Relaxed structures: Zn3S2Se

One point defect at a time was put into strained Zn3S2Se: S vacancy (site 1 of 2); S-on-Se antisite; Zn interstitial. The perfect cell has 24 atoms. Its lattice was held, and the atoms relaxed.

Zn3S2Se (Cm), under +1.2% of biaxial strain in the (11-20) plane ({110} on the underlying cubic axes), relaxed in PBE (GPAW):
{"group": "Cm", "cell": {"a": 6.869, "b": 3.878, "c": 9.722, "beta": 90.0}, "sites": [["S", "2a", 0.1675, 0.5, 0.9119], ["S", "2a", 0.3346, 0, 0.5877], ["Se", "2a", 0.0014, 0, 0.2481], ["Zn", "2a", 0.1658, 0.5, 0.6672], ["Zn", "2a", 0.332, 0, 0.344], ["Zn", "2a", 0.4987, 0.5, 0.9911]]}

A neutral S vacancy (site 1 of 2) in Zn3S2Se (Cm), under +1.2% of biaxial strain in the (11-20) plane ({110} on the underlying cubic axes), 24-atom cell, relaxed in PBE (GPAW):
23
Lattice="0 0 7.7568 0 -6.869 -3.8784 9.722 0 -3.8784" pbc="T T T"
Zn 6.482 -4.686 -3.888
S 4.059 -4.574 -3.836
Zn 3.228 -5.813 -1.939
S 0.854 -5.717 -1.939
Zn 0.12 -3.412 -1.939
Se 7.309 -3.45 -1.939
Zn 5.771 -1.404 -1.939
Zn 3.457 -2.218 -0.245
Se 7.22 -0.137 -0.128
Zn 6.482 -4.686 0.01
S 4.059 -4.574 -0.042
S 0.988 -2.243 -0.039
Zn 0.031 -0.039 0.041
S 0.776 -5.688 1.939
Zn 3.035 -5.178 1.939
Se 7.35 -3.444 1.939
Zn 0.113 -3.337 1.939
S 4.042 -1.179 1.939
Zn 6.417 -1.137 1.939
Zn 0.031 -0.039 3.838
S 0.988 -2.243 3.917
Se 7.22 -0.137 4.006
Zn 3.457 -2.218 4.124

A neutral S-on-Se antisite in Zn3S2Se (Cm), under +1.2% of biaxial strain in the (11-20) plane ({110} on the underlying cubic axes), 24-atom cell, relaxed in PBE (GPAW):
24
Lattice="0 0 7.7568 0 -6.869 -3.8784 9.722 0 -3.8784" pbc="T T T"
Se 7.307 -6.862 -3.878
S 4.005 -4.572 -3.878
Zn 6.381 -4.586 -3.878
Zn 9.718 -0.01 -3.878
S 0.835 -5.725 -1.95
Zn 6.414 -1.12 -1.994
Zn 3.224 -5.735 -1.943
Zn 0.087 -3.443 -1.933
Se 7.308 -3.424 -1.934
S 4.031 -1.131 -1.948
S 7.298 -6.862 0
Zn 6.407 -4.655 0
S 4.017 -4.583 0
S 0.856 -2.27 0
Zn 3.258 -2.289 0
Zn 3.224 -5.735 1.943
Zn 0.087 -3.443 1.933
Se 7.308 -3.424 1.934
S 4.031 -1.131 1.948
S 0.835 -5.725 1.95
Zn 6.414 -1.12 1.994
S 0.856 -2.283 3.878
Zn 3.236 -2.293 3.878
Zn 0.084 -0.006 3.878

A neutral Zn interstitial in Zn3S2Se (Cm), under +1.2% of biaxial strain in the (11-20) plane ({110} on the underlying cubic axes), 24-atom cell, relaxed in PBE (GPAW):
25
Lattice="0 0 7.7568 0 -6.869 -3.8784 9.722 0 -3.8784" pbc="T T T"
Se 7.211 -6.864 -3.878
S 3.912 -4.558 -3.878
Zn 8.738 -4.616 -3.878
Zn 6.185 -4.507 -3.878
S 0.946 -5.79 -1.984
S 4.021 -1.14 -1.977
Zn 6.353 -1.112 -1.991
Zn 3.267 -5.766 -1.934
Zn 0.163 -3.461 -1.886
Se 7.209 -3.382 -1.886
Se 7.38 -6.832 0
S 3.979 -4.586 0
Zn 6.309 -4.619 0
Zn 3.347 -2.261 0
S 1.017 -2.205 0
Zn 0.191 -0.031 0
Zn 3.267 -5.766 1.934
Zn 0.163 -3.461 1.886
Se 7.209 -3.382 1.886
S 0.946 -5.79 1.984
S 4.021 -1.14 1.977
Zn 6.353 -1.112 1.991
S 0.812 -2.328 3.878
Zn 3.188 -2.278 3.878
Zn 0.152 -0.051 3.878
